Relaxed structures: HfZrNbN3

The Nb and Hf atoms of HfZrNbN3 were arranged in different patterns on the sites that they share. All patterns used one cell of 12 atoms with 4 of these sites, and the atoms and the lattice relaxed.

HfZrNbN3 (P-3m1), P-3m1 order with 33% unlike pairs, unstable to distortion according to a learned potential, relaxed in PBE (Quantum ESPRESSO):
{"group": "P-3m1", "cell": {"a": 3.199, "c": 15.641}, "sites": [["Hf", "2d", "1/3", "2/3", 0.1708], ["N", "2c", 0, 0, 0.2512], ["N", "2d", "1/3", "2/3", 0.4167], ["N", "2d", "1/3", "2/3", 0.9103], ["Nb", "2d", "1/3", "2/3", 0.6649], ["Zr", "1a", 0, 0, 0], ["Zr", "1b", 0, 0, 0.5]]}

HfZrNbN3 (P-3m1), P-3m1 order with 0% unlike pairs, unstable to distortion according to a learned potential, relaxed in PBE (Quantum ESPRESSO):
{"group": "P-3m1", "cell": {"a": 3.197, "c": 15.643}, "sites": [["Hf", "2d", "1/3", "2/3", 0.4155], ["N", "1a", 0, 0, 0], ["N", "1b", 0, 0, 0.5], ["N", "2d", "1/3", "2/3", 0.1595], ["N", "2d", "1/3", "2/3", 0.6668], ["Nb", "2d", "1/3", "2/3", 0.9191], ["Zr", "2c", 0, 0, 0.2449]]}
